Relaxed structures from a DFT study of Se on O's site in SnO2 (P42/mnm)

They can include metastable forms and reference structures, such as a clean host or a free molecule. Learned potentials proposed many of the starting structures, and made any amorphous part.

A periodic cell (O47SeSn24), relaxed in r2SCAN:
72
Lattice="9.5187 0 0 0 9.5187 0 0 0 9.6027" pbc="T T T"
Sn 4.785 0.011 0
Se 1.797 0.949 0.001
O 6.295 1.408 -0.001
O 8.073 3.293 0
O 3.309 3.411 -0.001
Sn 4.753 4.802 0
Sn 9.508 4.76 0
O 1.472 6.182 -0.001
O 6.212 6.168 0
O 3.366 7.998 0
O 7.906 7.95 0
Sn 9.194 9.379 0
O 8.524 0.891 1.638
O 4.054 1.075 1.649
Sn 7.117 2.391 1.614
O 5.667 3.836 1.608
O 0.939 3.86 1.609
O 3.842 5.696 1.633
O 8.586 5.678 1.606
Sn 2.357 7.131 1.604
Sn 7.089 7.08 1.638
O 0.756 8.421 1.627
O 5.672 8.556 1.606
Sn 2.499 2.53 1.702
Sn 4.796 0.009 3.209
O 1.486 1.439 3.194
O 6.263 1.451 3.239
O 8.078 3.321 3.189
Sn 0.013 4.772 3.209
Sn 4.784 4.781 3.223
O 1.497 6.184 3.227
O 6.231 6.193 3.236
O 3.272 8.122 3.175
O 8.028 8.07 3.2
Sn 0.01 9.5 3.198
O 3.317 3.37 3.301
O 3.854 0.931 4.801
O 8.639 0.93 4.801
Sn 2.346 2.329 4.801
Sn 7.187 2.392 4.801
O 0.904 3.802 4.801
O 5.716 3.845 4.801
O 3.886 5.749 4.801
O 8.609 5.697 4.801
Sn 2.408 7.166 4.801
Sn 7.165 7.157 4.801
O 0.917 8.572 4.801
O 5.667 8.562 4.801
O 3.317 3.369 6.302
Sn 4.796 0.008 6.393
O 1.486 1.439 6.408
O 6.26 1.454 6.365
O 8.079 3.321 6.412
Sn 0.013 4.773 6.393
Sn 4.784 4.78 6.38
O 1.496 6.185 6.375
O 6.231 6.193 6.366
O 3.273 8.121 6.426
O 8.029 8.069 6.403
Sn 0.01 9.499 6.403
Sn 2.497 2.529 7.901
O 8.522 0.889 7.964
O 4.048 1.07 7.953
Sn 7.118 2.392 7.989
O 5.669 3.838 7.995
O 0.938 3.86 7.994
O 3.842 5.697 7.97
O 8.585 5.678 7.997
Sn 2.358 7.131 7.998
Sn 7.089 7.08 7.964
O 0.76 8.424 7.975
O 5.673 8.557 7.996

A periodic cell (O47SeSn24, charge +2), relaxed in r2SCAN:
72
Lattice="9.5187 0 0 0 9.5187 0 0 0 9.6027" pbc="T T T"
Sn 4.956 0.068 -0.001
Se 1.92 0.691 0
O 6.43 1.396 -0.001
O 3.244 3.37 0
O 8.041 3.37 0
Sn 0.033 4.746 0
Sn 4.738 4.778 0
O 6.263 6.081 0
O 1.564 6.206 0
O 7.777 8.014 0
O 2.95 8.66 0.001
Sn 9.155 9.343 -0.001
O 8.657 0.987 1.593
O 4.102 1.096 1.621
Sn 7.156 2.432 1.62
O 0.942 3.767 1.583
O 5.599 3.795 1.608
O 8.675 5.707 1.599
O 3.864 5.788 1.59
Sn 7.091 7.032 1.636
O 0.692 8.378 1.633
O 5.567 8.457 1.58
Sn 2.553 2.492 1.726
Sn 2.282 7.103 1.679
O 1.551 1.391 3.175
O 6.317 1.391 3.201
O 8.04 3.35 3.203
Sn 0.014 4.732 3.216
Sn 4.777 4.798 3.226
O 6.273 6.147 3.239
O 7.967 8.123 3.175
O 3.211 8.16 3.165
Sn 4.801 9.509 3.207
Sn 9.509 9.516 3.203
O 3.292 3.414 3.307
O 1.514 6.118 3.258
O 3.9 0.957 4.801
O 8.673 0.982 4.801
Sn 2.36 2.324 4.801
Sn 7.15 2.378 4.801
O 0.875 3.739 4.801
O 5.673 3.81 4.801
O 8.648 5.719 4.801
O 3.912 5.802 4.801
Sn 2.394 7.175 4.802
Sn 7.183 7.157 4.801
O 0.869 8.546 4.801
O 5.628 8.515 4.801
O 3.292 3.414 6.296
O 1.514 6.118 6.344
O 1.552 1.391 6.428
O 6.317 1.392 6.401
O 8.041 3.35 6.398
Sn 0.014 4.732 6.386
Sn 4.777 4.798 6.377
O 6.273 6.147 6.363
O 7.967 8.123 6.427
O 3.211 8.16 6.439
Sn 4.801 9.509 6.395
Sn 9.51 9.515 6.399
Sn 2.554 2.491 7.877
Sn 2.282 7.103 7.924
O 8.658 0.988 8.008
O 4.102 1.096 7.98
Sn 7.156 2.432 7.982
O 0.942 3.766 8.02
O 5.6 3.795 7.994
O 8.675 5.707 8.003
O 3.864 5.787 8.013
Sn 7.091 7.031 7.966
O 0.691 8.377 7.97
O 5.569 8.458 8.022

A periodic cell (O47SeSn24, charge +4), relaxed in r2SCAN:
72
Lattice="9.5187 0 0 0 9.5187 0 0 0 9.6027" pbc="T T T"
Sn 8.073 0.247 0
O 6.368 1.387 0
O 3.259 3.225 0
O 8.082 3.277 -0.001
Sn 0.048 4.743 -0.001
Sn 4.715 4.779 0
O 1.49 6.202 -0.001
O 8.112 7.837 -0.001
Sn 4.734 9.492 0
O 1.042 8.667 1.464
O 3.835 0.932 1.572
O 0.957 3.764 1.588
O 5.596 3.854 1.59
O 3.808 5.614 1.615
O 8.599 5.596 1.597
Sn 7.123 7.008 1.627
Sn 2.438 7.077 1.611
O 5.823 8.661 1.552
Sn 2.54 2.505 1.734
Sn 7.122 2.599 1.696
O 8.499 1.052 1.757
O 1.492 1.433 3.137
O 8.15 8.04 3.127
Sn 4.815 0.007 3.202
Sn 9.503 0.038 3.219
O 6.161 1.551 3.191
Sn 0.05 4.777 3.222
O 6.216 6.248 3.241
O 1.437 6.294 3.192
O 3.368 8.06 3.161
O 3.365 3.333 3.309
O 8.068 3.393 3.268
Sn 4.776 4.811 3.25
O 3.822 0.871 4.801
O 8.585 0.952 4.8
Sn 2.372 2.317 4.8
Sn 7.114 2.399 4.8
O 0.968 3.82 4.8
O 5.717 3.897 4.801
O 3.82 5.737 4.8
O 8.665 5.74 4.801
Sn 2.413 7.208 4.8
Sn 7.23 7.185 4.801
O 0.966 8.668 4.8
O 5.796 8.652 4.8
O 3.363 3.333 6.293
O 8.068 3.392 6.334
Sn 4.817 0.006 6.398
Sn 9.502 0.039 6.38
O 6.163 1.55 6.41
Sn 0.05 4.776 6.379
Sn 4.774 4.812 6.351
O 6.217 6.247 6.361
O 1.441 6.288 6.407
O 3.367 8.062 6.439
O 1.489 1.435 6.465
O 8.151 8.04 6.473
O 8.499 1.051 7.845
Sn 2.54 2.504 7.87
Sn 7.122 2.597 7.907
O 3.839 0.932 8.028
O 0.957 3.764 8.014
O 5.591 3.848 8.012
O 3.811 5.616 7.987
O 8.6 5.597 8.005
Sn 7.123 7.008 7.973
Sn 2.438 7.075 7.988
O 5.824 8.662 8.049
O 1.033 8.657 8.138
Se 1.133 0.158 9.599
O 6.171 6.183 9.601
O 3.321 8.034 9.6

A periodic cell (O47SeSn24, charge +1, atomic moments summing to 0.8 μB), relaxed in r2SCAN:
72
Lattice="9.5187 0 0 0 9.5187 0 0 0 9.6027" pbc="T T T"
Se 1.76 0.972 0.007
O 6.317 1.411 -0.001
O 8.066 3.319 0
O 3.3 3.403 0
Sn 0.004 4.763 0
Sn 4.763 4.79 -0.001
O 1.494 6.182 0.001
O 6.219 6.152 0
O 7.87 7.942 -0.001
Sn 9.196 9.323 0
O 8.576 0.917 1.605
O 4.004 1.037 1.618
Sn 7.138 2.403 1.611
O 0.941 3.832 1.6
O 5.65 3.823 1.611
O 3.855 5.725 1.615
O 8.605 5.678 1.606
Sn 2.346 7.129 1.617
Sn 7.087 7.057 1.645
O 0.757 8.428 1.62
O 5.651 8.529 1.601
Sn 2.523 2.541 1.715
O 1.504 1.438 3.183
O 6.262 1.437 3.212
O 8.074 3.316 3.195
Sn 0.01 4.76 3.214
Sn 4.787 4.789 3.226
O 1.497 6.171 3.226
O 6.244 6.184 3.246
O 3.257 8.124 3.177
O 8.024 8.084 3.185
Sn 0.011 9.511 3.197
Sn 4.787 9.517 3.207
O 3.326 3.375 3.31
O 3.863 0.936 4.8
O 8.644 0.941 4.801
Sn 2.347 2.321 4.804
Sn 7.168 2.379 4.801
O 0.905 3.789 4.8
O 5.711 3.837 4.802
O 8.62 5.702 4.804
O 3.89 5.76 4.801
Sn 2.397 7.162 4.802
Sn 7.182 7.171 4.801
O 0.91 8.577 4.802
O 5.664 8.558 4.799
O 3.324 3.379 6.291
O 1.506 1.434 6.424
O 6.268 1.433 6.388
O 8.075 3.315 6.407
Sn 0.016 4.754 6.391
Sn 4.785 4.791 6.377
O 1.497 6.17 6.377
O 6.244 6.184 6.356
O 3.258 8.124 6.426
O 8.021 8.087 6.417
Sn 0.01 9.51 6.405
Sn 4.79 9.516 6.392
Sn 2.532 2.535 7.886
O 8.581 0.92 8
O 4.016 1.042 7.977
Sn 7.138 2.403 7.99
O 0.943 3.825 8.007
O 5.649 3.821 7.991
O 3.855 5.726 7.988
O 8.607 5.676 7.995
Sn 2.345 7.129 7.986
Sn 7.087 7.055 7.957
O 0.751 8.424 7.983
O 5.652 8.527 7.999
Sn 4.841 0.01 9.6
O 3.202 8.206 9.602

A periodic cell (O47SeSn24, charge +3, atomic moments summing to 0.8 μB), relaxed in r2SCAN:
72
Lattice="9.5187 0 0 0 9.5187 0 0 0 9.6027" pbc="T T T"
O 3.272 3.234 0
O 8.095 3.268 0.002
Sn 0.035 4.768 0.002
O 1.446 6.26 0.004
O 8.09 7.868 0.003
Sn 4.768 9.472 0.001
Se 1.264 0.161 0.062
O 3.852 0.914 1.57
O 0.95 3.809 1.59
O 5.624 3.876 1.571
O 3.789 5.609 1.615
O 8.569 5.604 1.599
Sn 7.104 7.025 1.629
Sn 2.433 7.093 1.617
O 5.809 8.651 1.579
Sn 2.458 2.437 1.685
Sn 7.112 2.576 1.689
O 1.104 8.726 1.651
O 8.48 1.042 1.798
O 8.134 8.032 3.141
Sn 4.808 0.008 3.207
Sn 9.503 0.031 3.242
O 1.449 1.475 3.188
O 6.143 1.564 3.199
O 3.358 3.294 3.243
Sn 0.038 4.783 3.222
Sn 4.759 4.786 3.233
O 6.194 6.24 3.239
O 1.43 6.29 3.192
O 3.401 8.029 3.18
O 8.066 3.382 3.265
O 3.815 0.872 4.802
O 8.567 0.933 4.816
Sn 2.389 2.346 4.792
Sn 7.113 2.397 4.806
O 0.977 3.847 4.798
O 5.705 3.889 4.799
O 3.796 5.692 4.79
O 8.639 5.729 4.802
Sn 2.412 7.19 4.797
Sn 7.207 7.18 4.799
O 0.975 8.655 4.797
O 5.795 8.665 4.8
O 3.376 3.315 6.316
O 8.061 3.391 6.342
Sn 0.012 0.022 6.38
Sn 4.807 0.006 6.397
O 1.473 1.489 6.437
O 6.146 1.558 6.412
Sn 0.043 4.777 6.38
Sn 4.763 4.81 6.357
O 6.197 6.247 6.363
O 1.451 6.261 6.394
O 3.405 8.025 6.414
O 8.125 8.04 6.454
O 8.511 1.065 7.817
Sn 2.514 2.491 7.888
Sn 7.114 2.579 7.916
O 1.05 8.666 7.935
O 3.836 0.919 8.038
O 0.957 3.797 8.02
O 5.612 3.869 8.019
O 3.774 5.61 7.98
O 8.582 5.607 8.002
Sn 7.115 7.033 7.968
Sn 2.413 7.107 7.978
O 5.809 8.657 8.025
Sn 8.257 0.278 9.6
O 6.432 1.338 9.601
Sn 4.697 4.794 9.596
O 6.155 6.205 9.595
O 3.404 7.956 9.601

A periodic cell (O47SeSn24, charge +6), relaxed in r2SCAN:
72
Lattice="9.5187 0 0 0 9.5187 0 0 0 9.6027" pbc="T T T"
Sn 7.787 0.121 0
O 6.306 1.516 -0.001
O 3.289 3.189 0
O 8.059 3.355 -0.001
Sn 4.776 4.728 -0.001
Sn 0.027 4.758 -0.001
O 1.511 6.197 0
O 8.199 7.766 0
O 1.004 8.614 1.394
O 5.884 8.742 1.459
O 3.707 0.893 1.558
O 8.601 1.022 1.565
O 0.97 3.833 1.589
O 5.635 3.861 1.62
O 3.833 5.614 1.585
O 8.606 5.589 1.62
Sn 7.137 6.98 1.631
Sn 7.183 2.606 1.686
Sn 2.37 6.938 1.688
Sn 2.515 2.576 1.754
O 1.467 1.459 3.119
O 6.188 1.512 3.145
O 3.35 8.057 3.103
O 8.142 8.068 3.108
Sn 4.81 0.002 3.198
Sn 9.478 0.079 3.202
Sn 0.027 4.755 3.248
O 6.187 6.301 3.239
O 3.392 3.328 3.328
O 8.116 3.315 3.28
Sn 4.792 4.822 3.261
O 1.394 6.282 3.267
O 3.809 0.851 4.801
O 8.546 0.932 4.8
Sn 2.36 2.304 4.801
Sn 7.086 2.368 4.8
O 0.975 3.814 4.8
O 5.75 3.904 4.801
O 8.604 5.709 4.801
O 3.825 5.765 4.801
Sn 7.236 7.21 4.8
Sn 2.421 7.261 4.801
O 0.966 8.713 4.801
O 5.77 8.651 4.801
O 3.393 3.327 6.273
O 8.117 3.314 6.322
Sn 4.792 4.822 6.34
O 1.398 6.277 6.333
Sn 4.81 0.001 6.403
Sn 9.477 0.081 6.399
Sn 0.028 4.753 6.354
O 6.187 6.3 6.363
O 1.465 1.461 6.484
O 6.192 1.509 6.456
O 3.35 8.057 6.498
O 8.141 8.069 6.493
Sn 2.516 2.576 7.849
Sn 7.184 2.605 7.916
Sn 2.371 6.936 7.913
O 3.712 0.896 8.041
O 8.606 1.022 8.041
O 0.97 3.833 8.013
O 5.635 3.86 7.981
O 3.832 5.611 8.016
O 8.609 5.591 7.981
Sn 7.138 6.981 7.97
O 5.886 8.743 8.143
O 1.002 8.608 8.206
Sn 4.755 0.142 9.602
O 6.156 6.211 9.601
O 3.081 8.281 9.6
Se 1.642 9.383 9.598

A periodic cell (O47SeSn24, charge +5, atomic moments summing to 0.8 μB), relaxed in r2SCAN:
72
Lattice="9.5187 0 0 0 9.5187 0 0 0 9.6027" pbc="T T T"
O 1.069 8.705 1.431
O 5.939 8.759 1.427
O 3.764 0.896 1.615
O 8.508 0.941 1.553
O 0.994 3.806 1.585
O 5.678 3.905 1.614
O 3.767 5.537 1.602
O 8.593 5.54 1.614
Sn 7.153 6.943 1.625
Sn 2.451 7.05 1.607
Sn 2.528 2.525 1.747
Sn 7.186 2.607 1.675
O 1.434 1.463 3.128
O 3.427 8.045 3.13
O 8.15 8.024 3.113
Sn 4.846 0.023 3.203
Sn 9.475 0.041 3.198
O 6.211 1.54 3.162
Sn 0.077 4.778 3.232
O 1.423 6.339 3.195
O 6.167 6.305 3.235
O 3.414 3.278 3.323
O 8.168 3.306 3.264
Sn 4.776 4.807 3.251
O 3.823 0.847 4.8
O 8.546 0.904 4.8
Sn 2.364 2.286 4.8
Sn 7.132 2.403 4.8
O 1.031 3.858 4.799
O 5.772 3.927 4.8
O 3.802 5.722 4.799
O 8.632 5.703 4.801
Sn 2.43 7.241 4.799
Sn 7.232 7.184 4.8
O 0.98 8.703 4.8
O 5.825 8.679 4.8
O 3.414 3.277 6.277
O 8.168 3.307 6.337
Sn 4.775 4.807 6.348
Sn 4.846 0.022 6.396
Sn 9.475 0.041 6.402
O 6.214 1.537 6.438
Sn 0.078 4.777 6.368
O 1.427 6.335 6.403
O 6.167 6.304 6.365
O 1.431 1.467 6.471
O 3.427 8.044 6.468
O 8.149 8.025 6.486
Sn 2.528 2.524 7.853
Sn 7.186 2.607 7.926
O 3.765 0.895 7.984
O 8.511 0.943 8.048
O 0.993 3.804 8.015
O 5.676 3.903 7.985
O 3.767 5.537 7.998
O 8.595 5.541 7.985
Sn 7.154 6.942 7.973
Sn 2.45 7.05 7.992
O 1.068 8.702 8.167
O 5.942 8.76 8.175
Sn 4.584 0.04 9.601
Sn 7.518 0.057 9.601
Se 0.93 0.165 9.6
O 6.193 1.564 9.602
O 3.311 3.139 9.601
O 8.118 3.303 9.601
Sn 4.74 4.73 9.601
Sn 0.064 4.753 9.601
O 1.457 6.239 9.601
O 6.142 6.205 9.601
O 8.209 7.761 9.601
O 3.357 7.983 9.601

A periodic cell (O47SeSn24, charge +5, atomic moments summing to 0.8 μB), relaxed in r2SCAN:
72
Lattice="9.5187 0 0 0 9.5187 0 0 0 9.6027" pbc="T T T"
O 1.359 6.247 0.009
O 3.334 7.899 0.036
O 8.069 7.886 0.006
Sn 9.367 9.34 0.033
O 8.091 3.27 0.051
Sn 9.459 4.811 0.068
Sn 4.681 4.961 0.101
O 6.169 6.274 0.051
Sn 4.779 9.293 0.053
O 3.75 0.866 1.532
O 8.523 0.932 1.522
O 0.975 3.757 1.531
Sn 7.048 2.409 1.611
O 5.647 3.892 1.589
Sn 2.307 7.152 1.645
O 0.995 8.768 1.576
Sn 2.549 2.484 1.732
O 3.697 5.638 1.698
O 8.54 5.599 1.664
Sn 7.148 7.111 1.668
O 5.757 8.647 1.664
Sn 4.694 0.008 3.225
Sn 9.492 0.118 3.207
O 1.461 1.549 3.241
O 6.088 1.518 3.202
O 8.072 3.215 3.21
Sn 0.008 4.661 3.21
Sn 4.794 4.799 3.238
O 1.341 6.236 3.196
O 6.176 6.273 3.228
O 3.27 8.067 3.216
O 8.141 8.073 3.185
O 3.431 3.279 3.314
O 8.535 5.63 4.748
Sn 7.046 2.391 4.811
O 0.99 3.849 4.849
O 3.732 5.686 4.76
Sn 2.289 7.137 4.782
Sn 7.187 7.162 4.769
O 5.767 8.648 4.773
O 0.946 8.697 4.8
O 3.78 0.863 4.907
O 8.461 0.883 4.861
Sn 2.443 2.408 4.871
O 5.705 3.921 4.861
Sn 9.453 4.81 6.329
Sn 4.705 4.964 6.347
O 8.097 3.253 6.37
O 1.353 6.251 6.433
O 6.184 6.293 6.373
O 3.301 7.924 6.398
O 8.098 7.946 6.447
Sn 4.773 9.288 6.381
Sn 9.439 9.41 6.381
O 1.255 1.561 6.463
O 3.435 3.29 6.473
O 5.96 1.592 6.612
O 3.678 0.594 8.033
O 8.607 0.886 8.04
Sn 4.392 2.406 8.021
Sn 7.324 2.437 8.015
O 0.818 3.719 8
O 5.697 3.934 8.038
O 8.53 5.545 8.005
O 3.771 5.666 8.024
Sn 7.117 7.035 8.009
Sn 2.322 7.132 8.017
O 5.76 8.561 8.019
O 0.987 8.725 8.046
Se 1.501 2.144 8.075
O 5.964 1.591 9.441
O 3.373 3.252 9.591

A periodic cell (O47SeSn24, charge +2), relaxed in r2SCAN:
72
Lattice="9.5187 0 0 0 9.5187 0 0 0 9.6027" pbc="T T T"
Sn 0.299 8.545 0.021
O 3.754 0.959 1.543
O 0.978 3.934 1.525
Sn 7.158 2.337 1.595
O 5.675 3.797 1.598
O 3.841 5.6 1.554
O 8.605 5.771 1.571
Sn 2.537 7.108 1.647
Sn 7.069 7.171 1.609
O 5.631 8.633 1.565
O 8.441 0.804 1.658
Sn 2.515 2.581 1.683
O 1.088 8.557 1.804
O 1.446 1.558 3.099
Sn 4.762 0.058 3.186
Sn 9.477 0.078 3.176
O 6.165 1.531 3.213
O 8.073 3.35 3.161
Sn 4.838 4.783 3.211
Sn 9.513 4.811 3.175
O 1.531 6.175 3.175
O 6.222 6.247 3.198
O 3.412 8.046 3.207
O 8.073 8.069 3.167
O 3.366 3.379 3.268
O 0.937 8.623 4.724
O 3.824 0.962 4.775
O 8.612 0.987 4.797
Sn 2.351 2.404 4.761
Sn 7.167 2.432 4.786
O 0.896 3.851 4.765
O 5.721 3.864 4.807
O 3.871 5.722 4.765
O 8.624 5.763 4.781
Sn 2.393 7.162 4.76
Sn 7.17 7.21 4.784
O 5.727 8.659 4.766
Sn 0.039 0.009 6.312
O 1.471 1.466 6.312
O 3.306 3.357 6.327
O 1.539 6.184 6.347
O 6.206 6.245 6.345
O 3.372 8.073 6.332
Sn 4.792 0.038 6.355
O 6.293 1.447 6.403
O 8.057 3.382 6.397
Sn 0.01 4.816 6.366
Sn 4.756 4.801 6.35
O 8.029 8.164 6.424
O 0.975 8.463 7.762
Sn 2.432 2.44 7.877
O 5.644 3.852 7.947
Sn 2.515 7.115 7.899
Sn 7.053 7.128 7.948
O 3.833 0.951 7.954
O 8.796 1.157 7.977
Sn 7.106 2.46 7.976
O 0.972 3.977 7.991
O 3.847 5.641 8.023
O 8.593 5.773 7.964
O 5.635 8.59 7.982
Se 0.516 1.477 9.301
O 6.209 1.494 9.55
Sn 4.756 0.05 9.562
O 3.29 3.267 9.564
O 7.989 3.404 9.585
Sn 4.823 4.711 9.59
Sn 9.467 4.831 9.567
O 6.193 6.218 9.595
O 1.271 6.532 9.59
O 3.253 8.114 9.569
O 7.941 8.07 9.558

A periodic cell (O47SeSn24, charge +2), relaxed in r2SCAN:
72
Lattice="9.5187 0 0 0 9.5187 0 0 0 9.6027" pbc="T T T"
O 3.244 3.289 0.01
Sn 9.515 4.765 0.011
O 1.443 6.234 0.029
Sn 4.833 9.488 0.013
Se 1.685 0.545 0.338
O 3.993 1.009 1.622
Sn 7.094 2.436 1.625
O 0.934 3.846 1.611
O 5.632 3.827 1.569
O 3.824 5.612 1.626
O 8.571 5.658 1.597
Sn 2.453 7.083 1.605
Sn 7.094 7.062 1.617
O 5.72 8.57 1.618
O 1.139 8.788 1.577
O 8.482 0.911 1.669
Sn 2.464 2.509 1.742
O 8.128 8.044 3.144
Sn 4.8 0.003 3.219
Sn 9.485 0.058 3.226
O 1.435 1.49 3.246
O 6.218 1.485 3.227
O 8.061 3.33 3.199
Sn 4.799 4.765 3.228
Sn 9.516 4.78 3.215
O 6.224 6.213 3.224
O 1.423 6.279 3.175
O 3.343 8.064 3.178
O 3.34 3.34 3.304
O 3.817 0.902 4.806
O 8.601 0.952 4.826
Sn 2.358 2.345 4.824
Sn 7.138 2.41 4.808
O 0.925 3.827 4.807
O 5.705 3.875 4.812
O 3.845 5.739 4.774
O 8.613 5.711 4.8
Sn 2.396 7.172 4.791
Sn 7.179 7.169 4.783
O 0.949 8.625 4.753
O 5.711 8.6 4.804
O 3.347 3.364 6.297
Sn 4.769 0.004 6.398
O 6.152 1.52 6.387
O 8.03 3.386 6.385
Sn 0.015 4.77 6.392
Sn 4.751 4.833 6.369
O 1.471 6.203 6.376
O 6.215 6.214 6.362
O 3.273 8.106 6.427
O 8.043 8.067 6.395
Sn 0.035 9.481 6.364
O 1.509 1.446 6.482
O 8.505 1.046 7.772
Sn 2.543 2.533 7.884
O 3.88 0.982 8.044
Sn 7.072 2.494 7.951
O 0.938 3.777 8.035
O 5.581 3.84 8.004
O 3.758 5.663 7.985
O 8.601 5.656 8.003
Sn 7.107 7.069 7.95
Sn 2.309 7.166 7.997
O 0.719 8.481 7.97
O 5.708 8.594 7.987
Sn 8.838 0.129 9.452
O 6.397 1.34 9.571
O 8.079 3.274 9.595
Sn 4.713 4.799 9.588
O 6.188 6.182 9.58
O 7.974 7.94 9.6
O 3.409 7.966 9.6

A periodic cell (O47SeSn24, charge +4), relaxed in r2SCAN:
72
Lattice="9.5187 0 0 0 9.5187 0 0 0 9.6027" pbc="T T T"
O 8.073 3.247 0.031
O 1.374 6.228 0.013
O 6.206 6.287 0.035
O 3.343 7.905 0.031
O 8.12 7.916 0.018
Sn 4.802 9.3 0.045
O 3.418 3.318 0.094
Sn 9.473 4.774 0.056
Sn 4.712 4.983 0.11
O 3.74 0.857 1.535
O 8.507 0.932 1.528
O 0.989 8.786 1.549
Sn 7.038 2.41 1.607
O 0.969 3.743 1.552
O 5.687 3.933 1.607
Sn 2.297 7.165 1.634
O 8.55 5.584 1.651
O 3.726 5.68 1.706
Sn 7.183 7.124 1.654
O 5.764 8.643 1.665
Sn 2.553 2.485 1.755
Sn 4.691 0.002 3.223
Sn 9.492 0.108 3.192
O 1.462 1.538 3.245
O 6.067 1.529 3.202
O 8.07 3.209 3.208
Sn 0.003 4.659 3.213
Sn 4.796 4.811 3.24
O 1.344 6.236 3.195
O 6.196 6.279 3.211
O 3.255 8.078 3.21
O 8.164 8.053 3.19
O 3.426 3.286 3.338
O 8.448 0.885 4.83
Sn 7.037 2.396 4.811
O 0.977 3.827 4.847
O 5.742 3.963 4.849
O 8.545 5.604 4.768
O 3.765 5.729 4.756
Sn 2.288 7.146 4.785
Sn 7.192 7.137 4.766
O 5.77 8.637 4.767
O 0.946 8.706 4.798
O 3.766 0.841 4.906
Sn 2.425 2.384 4.893
Sn 4.723 4.976 6.345
O 8.076 3.24 6.39
O 3.456 3.341 6.388
Sn 9.47 4.768 6.357
O 1.373 6.223 6.424
O 6.203 6.296 6.394
O 3.315 7.923 6.4
O 8.131 7.925 6.405
Sn 4.795 9.295 6.386
Sn 9.42 9.44 6.373
O 1.217 1.555 6.491
O 5.923 1.602 6.574
O 3.731 0.554 8.031
O 8.419 0.766 7.99
Sn 4.204 2.449 8.027
Sn 7.254 2.401 8.012
O 0.813 3.725 8.033
O 5.639 3.887 8.042
O 8.548 5.557 8.009
O 3.778 5.664 8.029
Sn 2.321 7.127 8.016
Sn 7.18 7.071 8.008
O 5.797 8.558 8.017
O 0.962 8.69 8.015
Se 1.526 2.109 8.143
O 5.934 1.595 9.475
Sn 9.387 9.432 9.587

A periodic cell (O47SeSn24, charge +3, atomic moments summing to 0.8 μB), relaxed in r2SCAN:
72
Lattice="9.5187 0 0 0 9.5187 0 0 0 9.6027" pbc="T T T"
O 8.079 3.246 0.022
O 1.381 6.236 0.011
O 6.222 6.288 0.021
O 3.341 7.924 0.029
O 8.125 7.939 0.025
Sn 9.409 9.455 0.007
O 3.481 3.372 0.1
Sn 9.47 4.787 0.071
Sn 4.732 4.99 0.104
Sn 4.821 9.306 0.052
O 3.801 0.827 1.547
O 8.495 0.924 1.553
Sn 2.418 2.371 1.64
Sn 7.049 2.417 1.614
O 0.943 3.832 1.589
O 5.73 3.957 1.607
Sn 2.308 7.166 1.639
O 0.966 8.742 1.578
O 8.533 5.612 1.655
O 3.758 5.72 1.696
Sn 7.174 7.122 1.659
O 5.779 8.623 1.669
Sn 4.704 0.004 3.223
Sn 9.477 0.081 3.214
O 6.09 1.523 3.208
O 3.367 3.247 3.226
O 8.075 3.223 3.22
Sn 9.515 4.691 3.221
Sn 4.757 4.769 3.219
O 1.346 6.256 3.206
O 6.181 6.255 3.221
O 8.147 8.043 3.207
O 3.262 8.078 3.222
O 1.413 1.507 3.277
O 3.751 5.705 4.75
O 8.431 0.871 4.842
Sn 2.427 2.393 4.842
Sn 7.046 2.398 4.816
O 0.987 3.856 4.846
O 5.719 3.939 4.834
O 8.545 5.607 4.791
Sn 2.297 7.148 4.793
Sn 7.179 7.124 4.773
O 5.764 8.624 4.771
O 0.932 8.678 4.816
O 3.78 0.851 4.899
Sn 4.728 4.968 6.336
O 1.23 1.568 6.438
O 8.082 3.24 6.401
O 3.448 3.342 6.368
Sn 9.483 4.759 6.372
O 1.381 6.222 6.436
O 6.214 6.283 6.404
O 3.322 7.934 6.4
O 8.13 7.936 6.402
Sn 4.802 9.315 6.385
Sn 9.429 9.454 6.381
O 5.94 1.595 6.554
O 3.759 0.563 8.028
O 8.409 0.758 7.995
Sn 7.231 2.389 8.012
Sn 4.143 2.475 8.039
O 5.638 3.872 8.011
O 8.559 5.564 8.014
O 3.798 5.684 8.015
Sn 2.33 7.133 8.018
Sn 7.198 7.091 8.01
O 5.794 8.553 8.014
O 0.967 8.695 8.022
O 0.846 3.731 8.052
Se 1.484 2.075 8.17
O 5.949 1.595 9.485

A periodic cell (O47SeSn24, charge +6), relaxed in r2SCAN:
72
Lattice="9.5187 0 0 0 9.5187 0 0 0 9.6027" pbc="T T T"
O 1.335 6.288 0.004
O 3.326 7.9 0.04
O 8.089 3.309 0.063
Sn 9.454 4.846 0.083
Sn 4.662 4.94 0.103
O 6.16 6.25 0.06
Sn 9.404 9.238 0.101
Sn 4.774 9.294 0.05
O 3.759 0.877 1.525
O 8.565 0.932 1.497
O 0.965 3.766 1.517
Sn 7.064 2.402 1.614
O 5.648 3.873 1.582
O 1.037 8.748 1.623
Sn 2.538 2.486 1.708
O 3.695 5.613 1.703
O 8.538 5.631 1.675
Sn 2.332 7.13 1.66
Sn 7.118 7.112 1.678
O 5.75 8.65 1.66
Sn 4.694 0.015 3.223
Sn 9.497 0.134 3.206
O 6.12 1.497 3.2
O 1.464 1.562 3.239
O 8.088 3.201 3.216
Sn 0.008 4.663 3.208
Sn 4.809 4.776 3.238
O 1.355 6.219 3.197
O 6.161 6.27 3.238
O 3.302 8.047 3.22
O 8.129 8.096 3.179
O 3.434 3.275 3.289
O 8.531 5.654 4.739
Sn 7.057 2.37 4.815
O 3.725 5.646 4.761
Sn 2.318 7.111 4.773
Sn 7.173 7.177 4.764
O 0.977 8.668 4.751
O 5.765 8.659 4.78
O 3.795 0.882 4.908
O 8.493 0.874 4.887
Sn 2.465 2.432 4.857
O 0.989 3.855 4.856
O 5.695 3.884 4.871
Sn 9.445 4.838 6.312
Sn 4.694 4.939 6.346
Sn 9.487 9.324 6.319
O 1.295 1.517 6.443
O 8.116 3.254 6.365
O 1.334 6.282 6.438
O 6.184 6.269 6.358
O 3.289 7.934 6.394
Sn 4.766 9.297 6.384
O 3.388 3.281 6.505
O 8.061 7.982 6.478
O 6.007 1.583 6.634
O 3.655 0.593 8.035
Sn 4.353 2.399 8.028
Sn 7.282 2.548 8.021
O 0.814 3.678 7.969
O 5.671 3.932 8.037
O 8.524 5.54 8.003
O 3.776 5.667 8.021
Sn 7.074 7.006 8.007
Sn 2.341 7.128 8.017
O 5.742 8.552 8.017
O 0.965 8.741 8.046
O 8.971 1.201 8.126
Se 1.151 2.033 8.054
O 6.007 1.586 9.426
O 3.332 3.247 9.559
O 8.006 7.915 9.587
